Relaxed structures: In7P3As4

One point defect at a time was put into In7P3As4: P-on-As antisite (site 2 of 2); In vacancy (site 4 of 4); H interstitial. The perfect cell has 28 atoms. Its lattice was held, and the atoms relaxed.

In7P3As4 (Imm2), relaxed in r2SCAN:
{"group": "Imm2", "cell": {"a": 4.259, "b": 29.811, "c": 6.016}, "sites": [["As", "4d", 0, 0.1441, 0.9992], ["As", "4d", 0, 0.4285, 0.9998], ["In", "2b", 0, 0.5, 0.7413], ["In", "4d", 0, 0.0702, 0.7561], ["In", "4d", 0, 0.2159, 0.7416], ["In", "4d", 0, 0.3548, 0.7564], ["P", "2a", 0, 0, 0.0016], ["P", "4d", 0, 0.2844, 0.0004]]}

In7P3As4 (Imm2), relaxed in PBEsol:
{"group": "Imm2", "cell": {"a": 4.242, "b": 29.69, "c": 5.991}, "sites": [["As", "4d", 0, 0.1441, 0.999], ["As", "4d", 0, 0.4285, 0.9996], ["In", "2b", 0, 0.5, 0.741], ["In", "4d", 0, 0.0701, 0.7566], ["In", "4d", 0, 0.216, 0.7411], ["In", "4d", 0, 0.3546, 0.7567], ["P", "2a", 0, 0, 0.0018], ["P", "4d", 0, 0.2843, 0.0005]]}

In7P3As4 (Imm2), relaxed in r2SCAN+rVV10:
{"group": "Imm2", "cell": {"a": 4.242, "b": 29.692, "c": 5.991}, "sites": [["As", "4d", 0, 0.1441, 0.9992], ["As", "4d", 0, 0.4285, 0.9998], ["In", "2b", 0, 0.5, 0.7413], ["In", "4d", 0, 0.0702, 0.7562], ["In", "4d", 0, 0.2159, 0.7415], ["In", "4d", 0, 0.3548, 0.7564], ["P", "2a", 0, 0, 0.0017], ["P", "4d", 0, 0.2844, 0.0004]]}

A neutral P-on-As antisite (site 2 of 2) in In7P3As4 (Imm2), 28-atom cell, relaxed in r2SCAN:
28
Lattice="4.2594 0 -6.016 4.2594 0 6.016 -2.1297 -14.9057 -3.008" pbc="T T T"
P 4.261 -14.888 -6.009
P 4.26 -6.422 -6.013
In 2.13 -14.9 -4.569
In 2.13 -6.436 -4.558
In 2.13 -10.581 -4.478
As 2.13 -12.774 -3.007
P 2.13 -8.481 -3.005
As 2.13 -4.288 -3.011
In -0.042 -12.812 -1.505
In 4.301 -12.811 -1.505
In 0.002 -8.473 -1.548
In 4.258 -8.48 -1.549
In 0 -4.31 -1.459
In 4.259 -4.329 -1.461
P 4.258 -14.884 0.008
As 0.003 -10.628 -0.006
As 4.257 -10.631 -0.005
P 4.259 -6.434 0.004
As 0 -2.097 -0.002
As 4.259 -2.127 -0.001
In 2.13 -14.843 1.469
In 2.13 -6.458 1.46
In 2.132 -2.089 1.548
In 6.387 -2.081 1.547
In 2.13 -10.644 1.562
P 2.13 -12.777 3.008
P 2.13 -8.514 3.009
As 2.13 -4.302 3.004

A neutral P-on-As antisite (site 2 of 2) in In7P3As4 (Imm2), 28-atom cell, relaxed in PBEsol:
28
Lattice="4.2423 0 -5.9908 4.2423 0 5.9908 -2.1212 -14.8451 -2.9954" pbc="T T T"
P 4.245 -14.826 -5.983
P 4.243 -6.398 -5.987
In 2.121 -14.838 -4.552
In 2.121 -10.533 -4.459
In 2.121 -6.412 -4.541
As 2.121 -12.72 -2.994
P 6.364 -8.48 -2.994
P 2.121 -8.444 -2.992
As 2.121 -4.272 -3
In -0.043 -12.762 -1.499
In 4.286 -12.761 -1.499
In 0.001 -8.437 -1.544
In 4.241 -8.444 -1.545
In 4.242 -4.316 -1.453
In 0 -4.295 -1.45
P 4.24 -14.822 0.009
As 0.003 -10.584 -0.007
As 4.239 -10.587 -0.006
P 4.242 -6.411 0.005
As 0 -2.087 -0.003
As 4.242 -2.119 -0.002
In 2.121 -14.779 1.462
In 2.121 -6.436 1.452
In 2.123 -2.079 1.544
In 6.362 -2.07 1.543
In 2.121 -10.6 1.558
P 2.121 -12.725 2.996
As 2.121 -4.287 2.99

A neutral P-on-As antisite (site 2 of 2) in In7P3As4 (Imm2), 28-atom cell, relaxed in r2SCAN+rVV10:
28
Lattice="4.2425 0 -5.9914 4.2425 0 5.9914 -2.1212 -14.8461 -2.9957" pbc="T T T"
P 4.245 -14.828 -5.984
P 4.243 -6.396 -5.988
In 2.121 -14.84 -4.55
In 2.121 -10.538 -4.46
In 2.121 -6.409 -4.54
As 2.121 -12.722 -2.994
P 6.364 -8.481 -2.994
P 2.121 -8.446 -2.993
As 2.121 -4.271 -2.999
In -0.041 -12.761 -1.498
In 4.284 -12.76 -1.499
In 0.001 -8.439 -1.542
In 4.241 -8.446 -1.543
In 0 -4.291 -1.452
In 4.242 -4.312 -1.455
P 4.24 -14.824 0.008
As 0.003 -10.585 -0.007
As 4.239 -10.588 -0.006
P 4.242 -6.409 0.004
As 0 -2.087 -0.002
As 4.242 -2.119 -0.002
In 2.121 -14.783 1.463
In 2.121 -6.432 1.454
In 2.123 -2.082 1.542
In 6.362 -2.073 1.541
In 2.121 -10.601 1.556
P 2.121 -12.726 2.996
As 2.122 -4.286 2.991

A neutral In vacancy (site 4 of 4) in In7P3As4 (Imm2), 28-atom cell, relaxed in r2SCAN:
27
Lattice="4.2594 0 -6.016 4.2594 0 6.016 -2.1297 -14.9057 -3.008" pbc="T T T"
In 2.137 -6.41 -4.556
In 2.131 -10.61 -4.453
As 2.129 -12.794 -2.968
P 2.133 -8.473 -3.009
As 2.137 -4.24 -3.024
P 2.056 0 -2.892
P 6.457 0 -2.897
In 4.258 0 -1.583
In -0.065 -12.897 -1.466
In 4.322 -12.909 -1.464
In 4.267 -8.496 -1.548
In -0.003 -8.446 -1.548
In 4.26 -4.296 -1.445
In -0.001 -4.134 -1.428
As -0.002 -1.767 -0.147
As 4.267 -10.666 -0.016
As -0.007 -10.638 -0.022
P 4.263 -6.433 -0.001
P 0.001 -6.346 -0.025
As 4.259 -2.111 0.04
In 2.126 -6.459 1.46
In 2.064 -2.008 1.542
In 6.451 -1.997 1.543
In 2.129 -10.772 1.58
As 2.128 -13.139 2.861
P 2.131 -8.56 2.983
As 2.123 -4.268 2.986

A neutral In vacancy (site 4 of 4) in In7P3As4 (Imm2), 28-atom cell, relaxed in PBEsol:
27
Lattice="4.2423 0 -5.9908 4.2423 0 5.9908 -2.1212 -14.8451 -2.9954" pbc="T T T"
As 4.2 -10.639 -6.045
In 2.135 -6.363 -4.542
In 2.123 -10.589 -4.401
P 2.126 -8.429 -2.999
As 2.164 -4.158 -3.037
As 6.322 -4.206 -3.05
As 2.121 -12.776 -2.936
P 1.945 0 -2.741
P 6.529 0 -2.746
In 4.239 0 -1.625
In 4.256 -8.482 -1.547
In -0.011 -8.391 -1.543
In -0.003 -3.998 -1.493
In 4.311 -12.958 -1.444
In -0.07 -12.94 -1.443
In 4.245 -4.256 -1.406
As 0 -1.476 -0.179
P 0 -6.241 -0.054
As 4.285 -10.687 -0.041
P 4.248 -6.416 -0.004
As 4.242 -2.069 0.06
In 2.118 -10.848 1.502
In 2.11 -6.454 1.452
In 2.052 -1.905 1.553
In 6.432 -1.887 1.552
As 2.121 -13.369 2.816
P 2.122 -8.604 2.941

A neutral In vacancy (site 4 of 4) in In7P3As4 (Imm2), 28-atom cell, relaxed in r2SCAN+rVV10:
27
Lattice="4.2425 0 -5.9914 4.2425 0 5.9914 -2.1212 -14.8461 -2.9957" pbc="T T T"
In 2.134 -6.364 -4.543
In 2.124 -10.586 -4.412
P 2.127 -8.431 -3.003
As 2.153 -4.173 -3.032
As 2.121 -12.77 -2.95
P 1.963 0 -2.769
P 6.509 0 -2.778
In 4.238 0 -1.629
In 4.255 -8.482 -1.547
In -0.009 -8.394 -1.545
In -0.002 -4.011 -1.476
In -0.053 -12.918 -1.442
In 4.293 -12.938 -1.443
In 4.245 -4.26 -1.417
P 0.001 -6.252 -0.052
As -0.001 -1.562 -0.15
As 4.274 -10.673 -0.036
As -0.03 -10.624 -0.048
P 4.248 -6.415 -0.008
As 4.242 -2.076 0.046
In 2.119 -10.835 1.52
In 2.113 -6.452 1.451
In 2.068 -1.929 1.554
In 6.414 -1.908 1.552
As 2.121 -13.284 2.846
P 2.122 -8.594 2.944
As 2.092 -4.222 2.948

A neutral H interstitial in In7P3As4 (Imm2), 28-atom cell, relaxed in r2SCAN:
29
Lattice="4.2594 0 -6.016 4.2594 0 6.016 -2.1297 -14.9057 -3.008" pbc="T T T"
As 4.172 -2.126 -6.06
P 4.257 -6.388 -5.991
As 4.259 -10.468 -5.945
P 4.259 -14.494 -5.726
In 2.128 -6.437 -4.557
In 2.041 -14.836 -4.475
In 2.115 -10.53 -4.439
P 6.394 -8.486 -2.973
P 2.124 -8.441 -2.974
As 2.129 -4.303 -2.995
As 2.113 -12.71 -2.948
As 6.405 -12.724 -2.943
In 4.261 -8.459 -1.545
In -0.002 -8.396 -1.541
In 4.266 -4.364 -1.481
In -0.004 -4.338 -1.478
In 4.258 -12.764 -1.44
In 0 -12.593 -1.418
As 4.345 -2.139 -0.053
P 4.258 -14.875 0.011
As 4.259 -10.582 0.022
P 4.263 -6.43 0.013
In 2.13 -2.477 1.261
In 2.133 -6.51 1.44
In 2.218 -14.837 1.541
In 2.144 -10.561 1.574
In 6.386 -2.101 1.608
H 2.132 -0.729 2.389
As 2.133 -4.393 3.006

A neutral H interstitial in In7P3As4 (Imm2), 28-atom cell, relaxed in PBEsol:
29
Lattice="4.2423 0 -5.9908 4.2423 0 5.9908 -2.1212 -14.8451 -2.9954" pbc="T T T"
P 4.241 -6.365 -5.957
As 4.144 -2.109 -6.032
As 4.243 -10.427 -5.923
P 4.242 -14.452 -5.719
In 2.034 -14.771 -4.463
In 2.119 -6.414 -4.537
In 2.108 -10.48 -4.42
P 2.118 -8.404 -2.958
P 6.368 -8.445 -2.953
As 6.365 -4.365 -2.981
As 2.121 -4.29 -2.978
As 2.11 -12.653 -2.942
As 6.374 -12.666 -2.935
In 0.001 -8.36 -1.534
In 4.242 -8.418 -1.537
In 0.002 -4.323 -1.46
In 4.241 -4.348 -1.46
In 4.24 -12.705 -1.431
In 0.001 -12.549 -1.42
P 4.242 -14.803 0.012
As 4.243 -10.531 0.024
P 4.244 -6.405 0.023
As 4.34 -2.121 -0.049
In 2.122 -2.52 1.211
In 2.124 -6.479 1.442
In 2.209 -14.772 1.526
In 2.135 -10.508 1.568
In 6.36 -2.088 1.624
H 2.121 -0.749 2.352

A neutral H interstitial in In7P3As4 (Imm2), 28-atom cell, relaxed in r2SCAN+rVV10:
29
Lattice="4.2425 0 -5.9914 4.2425 0 5.9914 -2.1212 -14.8461 -2.9957" pbc="T T T"
P 4.239 -6.358 -5.965
As 4.159 -2.118 -6.034
As 4.242 -10.417 -5.916
P 4.243 -14.428 -5.696
In 2.031 -14.78 -4.457
In 2.118 -6.412 -4.539
In 2.104 -10.491 -4.419
P 6.37 -8.455 -2.961
P 2.115 -8.408 -2.96
As 2.119 -4.288 -2.983
As 2.101 -12.662 -2.935
As 6.383 -12.678 -2.931
In -0.003 -8.357 -1.534
In 4.245 -8.428 -1.54
In -0.007 -4.317 -1.472
In 4.25 -4.348 -1.476
In 4.241 -12.716 -1.438
In -0.001 -12.535 -1.406
As 4.329 -2.133 -0.054
P 4.242 -14.818 0.006
As 4.243 -10.543 0.02
P 4.247 -6.407 0.012
In 2.124 -2.456 1.266
In 2.124 -6.486 1.432
In 2.211 -14.782 1.532
In 2.138 -10.524 1.568
In 6.362 -2.097 1.6
H 2.12 -0.718 2.367
As 2.124 -4.378 2.991
